Crystal record: Sc2MnAuC (P4/mmm)

The starting structure is a calculated one from the Alexandria database (agm001611075).

PBEsol: plane-wave DFT (VASP), gave the structure
HSE06: hybrid DFT (our DFT code), at the PBEsol geometry

Computing times, on virtual CPUs of a shared AMD EPYC server
Method | k-points | One run
PBEsol (VASP) | 8×8×10 | not given
r2SCAN (our DFT code) | 8×8×10 | 1.7 min on 1 CPU
HSE06 (our DFT code) | 7×7×8 | 37 s on 6 CPUs
HSE03 (our DFT code) | 7×7×8 | 70 s on 6 CPUs
PBEsol+DMFT (w2dynamics) | 14×12×12 | not given
One run is the wall time to compute the 5-atom cell from scratch, at fixed geometry with those k-points, plus any analysis of its bands, orbitals and charges, which differs between methods. DMFT's k-points and times are for primitive cells, which can have fewer atoms, and one run covers its bands and all the iterations of its loop.

The formation energy's elemental references include diamond-cubic C and antiferromagnetic fcc Mn. The anisotropy is the energy with the spins across an axis, as a mean over such directions, less that with them along it. Here that axis is the crystal's main axis of symmetry. It is the spin-orbit part alone, with no dipolar or shape energy, for a perfectly ordered crystal at 0 K, from the magnetic force theorem on a finer k-mesh than the one listed (in the first method, 14×14×18). In tests on 17 metals, PBEsol gave the measured sign for 16, but came within a factor of two for only 10. HSE06 tends to make a metal's bands too wide and its moments too large, so a GGA is often nearer to measurement. Bulk Sc2MnAuC was computed with parallel spins. At its relaxed geometry under PBEsol, one antiparallel start ends about 30 meV per magnetic atom lower, so the moment, gap and stability given are not the ground state's.

The crystal is tetragonal (P4/mmm). Its primitive cell in extended XYZ format, in Å:
5
Lattice="4.5207 0 0 0 4.5207 0 0 0 3.6894" pbc="T T T"
C 0 0 1.845
Sc 0 2.26 1.845
Sc 2.26 0 1.845
Mn 0 0 0
Au 2.26 2.26 0

Property | PBEsol | HSE06
Formation energy (eV/atom) | −0.551 | n/a
Spin moment per atom (μB) | 0.23 | 0.66
Volume per atom (Å³) | 15.08 | n/a
Magnetocrystalline anisotropy (positive for an easy axis), in meV/atom | −0.114 | n/a

It has no band gap in PBEsol, and the states at the Fermi level are mainly Mn d and Sc d. It has none in HSE06 or HSE03 either. In our DFT code, PBEsol gives a magnetocrystalline anisotropy (positive for an easy axis) of −0.149 meV/atom. With 11×11×13 k-points in place of 8×8×10, PBEsol gives a spin moment per atom of 0.26 μB. With levels on about a quarter more k-points along each axis than its usual fine mesh, PBEsol gives a magnetocrystalline anisotropy (positive for an easy axis) of −0.136 meV/atom. LDA in our DFT code disagrees on the spin moment per atom, giving 0.00 μB. Local-orbital LDA in the program SIESTA disagrees on the spin moment per atom, giving 0.05 μB. Dynamical mean-field theory (PBEsol+DMFT in w2dynamics; U = 6 eV and J = 0.76 eV on Mn d) describes the paramagnet at 600 K. Such results depend on U and J. The paramagnet is a metal whose quasiparticles are damped, so its mass enhancement is rough. It has a mass enhancement of 2.4 and unscreened d moments of up to 1.7 μB.

At 0 K, PBEsol finds no imaginary vibration at the zone centre, though the machine-learned potential PET-OMat-S finds it unstable, with imaginary vibration in a supercell of 80 atoms (down to 34i cm⁻¹).